Magnetic moments of Tb2NiSi2 (C2/m)

The starting structure is that of Er2CoSi2 (C2/m), with Er replaced by Tb, and Co replaced by Ni.

Method
VASP relaxed the atoms and the lattice in PBE, with PBE PAW potentials (Si, Ni_pv, Tb_3), a 520 eV cutoff, Gaussian smearing of 0.1 eV and 7×7×3 k-points along the computed cell's own vectors. The spins are collinear and spin–orbit coupling is left out, so no moment has an orbital part. An atom's moment is the part within a sphere round it, so the atoms' moments needn't add up to the cell's. In a test, a search of spin orders like the one below ended with antiparallel spins for three in four known antiferromagnets, and with parallel ones for seven in eight ferromagnets.

Computing times, on virtual CPUs of a shared Intel Xeon server
Method | k-points | Work | Runs | Total CPU time
PBE (VASP) | 7×7×3 | 1 cell of 10 atoms, relaxed | 5 | 4.2 h
A total includes any relaxation, mostly from another method's geometry, and further runs for band edges, spin states, other properties or references, whose cells and meshes can differ.

The 4f electrons of Tb are frozen in the core, as in Tb³⁺, so no computed moment includes theirs. By Hund's rules the free ion has 9 μB, from spin and orbit together, and a crystal's field can lower that. The PBE formation energy is against the pure elements, each relaxed by the same method, and has no fitted corrections. In a test on known compounds, such values lay typically 0.05 eV per atom from measured enthalpies, and over 0.18 in one case of ten. It doesn't show whether the crystal is stable against other compounds.

Results
Property | Method and value
Net spin moment of the 10-atom cell, without the 4f electrons of Tb | PBE gives 0.82 μB
Formation energy | PBE gives −0.805 eV/atom
Volume | PBE gives 19.13 Å³ per atom

In PBE the state given has parallel spins, and no gap or one of under 0.1 eV. Its spins started with sizes of 1.5 μB on Ni. The crystal was first relaxed from a start with parallel spins, and two other patterns of signs were then tried at that geometry. The first state is the one given. The nearest other had no atom with a moment of 0.1 μB or more, with a net moment of 0.00 μB for this cell, and lay 6 meV per atom of Ni above it. So small a difference leaves the true order open. The relaxation kept the symmetry of the atoms and their starting spins. Any distortions of under 0.02 Å were then averaged out.

Structure
The crystal is monoclinic (C2/m). Its 10-atom cell in JSON:
{"lattice_angstrom": [[5.1406, -2.0966, 0.013], [5.1406, 2.0966, 0.013], [-4.8364, 0.0, 8.8624]], "species": ["Si", "Si", "Si", "Si", "Ni", "Ni", "Tb", "Tb", "Tb", "Tb"], "fractional": [[0.5074, 0.5074, 0.8799], [0.4926, 0.4926, 0.1201], [0.3494, 0.3494, 0.4387], [0.6506, 0.6506, 0.5613], [0.2739, 0.2739, 0.6458], [0.7261, 0.7261, 0.3542], [0.9936, 0.9936, 0.6708], [0.1898, 0.1898, 0.1068], [0.0064, 0.0064, 0.3292], [0.8102, 0.8102, 0.8932]]}

Spin moments in μB, without the 4f electrons of Tb, in the same order of atoms:
PBE: −0.01 −0.01 0.00 0.00 0.03 0.03 0.07 0.18 0.07 0.18